Relaxed structures: Zr3O

Shear strain was applied to Zr3O between [0001] and [1-100]. The strain is the decrease of the right angle between them, in hundredths of a radian. Only the atoms relaxed in the strained cells.

Zr3O (R32), relaxed in PBE (VASP):
{"group": "R32", "cell": {"a": 5.656, "c": 31.287}, "sites": [["O", "6c", 0, 0, 0.1252], ["O", "6c", 0, 0, 0.2915], ["Zr", "9d", 0, 0.3416, 0], ["Zr", "9e", 0, 0.3396, 0.5], ["Zr", "18f", 0.0012, 0.6601, 0.5836]]}

Zr3O (R32), +0.75% shear strain between [0001] and [1-100], relaxed in PBE (VASP):
{"group": "C2", "cell": {"a": 9.797, "b": 5.656, "c": 10.905, "beta": 107.0}, "sites": [["O", "4c", 0.1253, 0, 0.3755], ["O", "4c", 0.2085, 0.4999, 0.1254], ["Zr", "2a", 0, 0.658, 0], ["Zr", "2b", 0, 0.1605, 0.5], ["Zr", "4c", 0.083, 0.8407, 0.7508], ["Zr", "4c", 0.0863, 0.329, 0.2494], ["Zr", "4c", 0.1699, 0.6698, 0.5001], ["Zr", "4c", 0.1708, 0.1707, 0.0003], ["Zr", "4c", 0.2458, 0.8306, 0.2488]]}

Zr3O (R32), +1.5% shear strain between [0001] and [1-100], relaxed in PBE (VASP):
{"group": "C2", "cell": {"a": 9.797, "b": 5.656, "c": 10.881, "beta": 106.6}, "sites": [["O", "4c", 0.1253, 0, 0.3755], ["O", "4c", 0.2086, 0.4998, 0.1254], ["Zr", "2a", 0, 0.6576, 0], ["Zr", "2b", 0, 0.1605, 0.5], ["Zr", "4c", 0.0829, 0.8409, 0.7507], ["Zr", "4c", 0.0863, 0.3291, 0.2497], ["Zr", "4c", 0.1699, 0.6698, 0.5002], ["Zr", "4c", 0.1708, 0.1706, 0.0007], ["Zr", "4c", 0.2457, 0.8306, 0.2485]]}

Zr3O (R32), +2.25% shear strain between [0001] and [1-100], relaxed in PBE (VASP):
{"group": "C2", "cell": {"a": 9.797, "b": 5.656, "c": 10.858, "beta": 106.21}, "sites": [["O", "4c", 0.1254, 0, 0.3755], ["O", "4c", 0.2086, 0.4998, 0.1254], ["Zr", "2a", 0, 0.6572, 0], ["Zr", "2b", 0, 0.1606, 0.5], ["Zr", "4c", 0.0829, 0.8412, 0.7507], ["Zr", "4c", 0.0863, 0.3292, 0.25], ["Zr", "4c", 0.17, 0.6698, 0.5003], ["Zr", "4c", 0.1708, 0.1705, 0.0011], ["Zr", "4c", 0.2456, 0.8306, 0.2482]]}
